ZrS2Br2 (C2/m)

The starting structure is a calculated one, made by putting other elements into a structure from the Materials Project or the Crystallography Open Database and relaxing it with the learned potential PET-OMat.

Method
VASP relaxed the cell in HSE06+D3, with PBE PAW potentials (S, Br, Zr_sv), a 450 eV cutoff, Gaussian smearing of 0.02 eV, 25% exact exchange screened at 0.2 1/Å, and energies, forces and stresses corrected to twice the k-points along each axis by r2SCAN's change. A copy was also relaxed with r2SCAN+D3(BJ) (our DFT code) and the machine-learned potential PET-OMat-S+D3(BJ).

Computing times, on virtual CPUs of a shared AMD EPYC server
Method | k-points | One run
HSE06+D3 (VASP) | 2×2×2 | not given
r2SCAN+D3(BJ) (our DFT code) | 4×4×4 | 39 s on 1 CPU
r2SCAN+D3(BJ)-ATM (our DFT code) | 4×4×4 | 39 s on 1 CPU
PBE0-1/3 (VASP) | 2×2×2 | not given
PET-OMat-S+D3(BJ) | n/a | under 1 s on 1 CPU
One run is the wall time to compute the 10-atom cell from scratch, at fixed geometry with those k-points, plus any analysis of its bands, orbitals and charges, which differs between methods. Semilocal runs correct the energies, forces and stresses of HSE06+D3 (VASP) for a coarse k-mesh, and a single run's time leaves them out.

The formation energy's elemental references include the Br2 molecule and the S8 molecule. HSE06+D3 (VASP): In tests on layered crystals, this functional mostly had a layer's own lattice within 1%, but put the layers 2 to 3% too far apart. The HSE06+D3 k-mesh is coarse, which can put its gap about 0.1 eV off.

Structure
data_ZrS2Br2
_symmetry_space_group_name_H-M 'C2/m'
_symmetry_Int_Tables_number 12
_cell_length_a 6.753
_cell_length_b 12.052
_cell_length_c 7.144
_cell_angle_alpha 90
_cell_angle_beta 110.71
_cell_angle_gamma 90
loop_
_atom_site_label
_atom_site_fract_x
_atom_site_fract_y
_atom_site_fract_z
S1 0.1339 0 0.2955
S2 0.3077 0 0.1134
Br1 0.27 0.2921 0.2379
Zr1 0 0.1407 0

Stability
At 0 K, HSE06+D3 finds no imaginary vibration at the zone centre.

Properties
Property | HSE06+D3 | r2SCAN+D3(BJ) | PET-OMat-S+D3(BJ)
Band gap (eV) | 2.40 | 1.70 | n/a
Formation energy (eV/atom) | n/a | −1.539 | −1.429
Volume per atom (Å³) | 27.19 | 26.39 | 25.63
Bulk modulus (GPa) | n/a | n/a | 22

In HSE06+D3 the gap is nearly direct. PBE0-1/3 typically makes a semiconductor's gap 1.1 eV too wide. The hybrid PBE0-1/3 in the program VASP disagrees on the band gap, giving 3.70 eV.